Relaxed structures: Sc2MnPd9

One point defect at a time was put into Sc2MnPd9: Mn-on-Pd antisite (site 1 of 4); O interstitial. The perfect cell has 24 atoms. Its lattice was held, and the atoms relaxed.

A neutral Mn-on-Pd antisite (site 1 of 4) in Sc2MnPd9 (P4/mmm), 24-atom cell, spin-polarized, relaxed in r2SCAN:
{"group": "I4/mmm", "cell": {"a": 5.585, "c": 23.721}, "sites": [["Mn", "2a", 0, 0, 0], ["Mn", "4c", 0, 0.5, 0], ["Pd", "2b", 0, 0, 0.5], ["Pd", "4e", 0, 0, 0.165], ["Pd", "4e", 0, 0, 0.3343], ["Pd", "8f", 0.25, 0.25, 0.25], ["Pd", "16m", 0.249, 0.249, 0.0797], ["Sc", "8g", 0, 0.5, 0.1651]]}

A neutral Mn-on-Pd antisite (site 1 of 4) in Sc2MnPd9 (P4/mmm), 24-atom cell, spin-polarized, relaxed in PBEsol:
{"group": "I4/mmm", "cell": {"a": 5.531, "c": 23.492}, "sites": [["Mn", "2a", 0, 0, 0], ["Mn", "4c", 0, 0.5, 0], ["Pd", "2b", 0, 0, 0.5], ["Pd", "4e", 0, 0, 0.1643], ["Pd", "4e", 0, 0, 0.3352], ["Pd", "8f", 0.25, 0.25, 0.25], ["Pd", "16m", 0.2486, 0.2486, 0.0788], ["Sc", "8g", 0, 0.5, 0.1653]]}

A neutral O interstitial in Sc2MnPd9 (P4/mmm), 24-atom cell, spin-polarized, relaxed in r2SCAN:
{"group": "I4/mmm", "cell": {"a": 5.585, "c": 23.721}, "sites": [["Mn", "4e", 0, 0, 0.2496], ["O", "2a", 0, 0, 0], ["Pd", "4d", 0, 0.5, 0.25], ["Pd", "8g", 0, 0.5, 0.0857], ["Pd", "8h", 0.233, 0.233, 0.5], ["Pd", "16m", 0.2498, 0.2498, 0.3307], ["Sc", "4e", 0, 0, 0.0888], ["Sc", "4e", 0, 0, 0.4107]]}

A neutral O interstitial in Sc2MnPd9 (P4/mmm), 24-atom cell, spin-polarized, relaxed in PBEsol:
{"group": "I4/mmm", "cell": {"a": 5.531, "c": 23.492}, "sites": [["Mn", "4e", 0, 0, 0.2496], ["O", "2a", 0, 0, 0], ["Pd", "4d", 0, 0.5, 0.25], ["Pd", "8g", 0, 0.5, 0.0863], ["Pd", "8h", 0.234, 0.234, 0.5], ["Pd", "16m", 0.2497, 0.2497, 0.3299], ["Sc", "4e", 0, 0, 0.089], ["Sc", "4e", 0, 0, 0.411]]}
